Computed properties of MgCd2ZnSe4 (R3m)

MgCd2ZnSe4 was modelled from MgCd2ZnS4 (R3m; itself made from ZnS by substitution) by replacing S by Se.

The geometry is from r2SCAN (VASP, 520 eV cutoff) under symmetry constraints. Single-point runs followed with the hybrid HSE06 (VASP). Values from PBEsol (VASP) and the machine-learned potential SevenNet-0 follow a separate relaxation.

Computing times, on virtual CPUs of a shared Intel Xeon server
Method | k-points | One run
r2SCAN (VASP) | 7×7×7 | 2.9 min on 6 CPUs
PBEsol (VASP) | 7×7×7 | 2.5 min on 1 CPU
LAK (VASP) | 7×7×7 | 13 min on 2 CPUs
HSE06 (VASP) | 4×4×4 | 5.1 min on 16 CPUs
SevenNet-0 | n/a | under 1 s on 1 CPU
One run is the wall time to compute the 8-atom cell from scratch, at fixed geometry with those k-points, plus any analysis of its bands, orbitals and charges, which differs between methods.

The crystal is trigonal (R3m). Its primitive cell in POSCAR format:
MgCd2ZnSe4
1.0
2.1088 3.6525 0
-2.1088 3.6525 0
0 -2.435 13.8468
Mg Se Zn Cd
1 4 1 2
Direct
0.0004 0.0004 0.0011
0.9387 0.9387 0.816
0.184 0.184 0.5519
0.4412 0.4412 0.3237
0.6869 0.6869 0.0608
0.5003 0.5003 0.5008
0.2478 0.2478 0.7435
0.7507 0.7507 0.2522

Mg has 4 Se at 2.56 to 2.57 Å; Zn has 4 Se at 2.45 to 2.54 Å; Cd has 4 Se at 2.63 to 2.65 Å.

Property | r2SCAN | HSE06 | PBEsol | SevenNet-0
Band gap (eV) | 1.47 | 1.96 | 0.89 | n/a
Formation energy (eV/atom) | −0.936 | n/a | −0.733 | −0.795
Volume per atom (Å³) | 26.66 | n/a | 26.24 | 27.56
Bulk modulus (GPa) | n/a | n/a | 53 | 47
Harmonic-mean electron mass (m_e) | 0.132 | n/a | 0.092 | n/a
Harmonic-mean hole mass (m_e) | 0.32 | n/a | 0.23 | n/a
Shear modulus (GPa) | n/a | n/a | 17 | 17
Debye temperature from elasticity (K) | n/a | n/a | 209 | 207

In r2SCAN the gap is direct; the valence edge is mainly Se p; the conduction edge is mainly Se s, Zn s and Cd s.

At 0 K, PBEsol finds no imaginary vibration at the zone centre.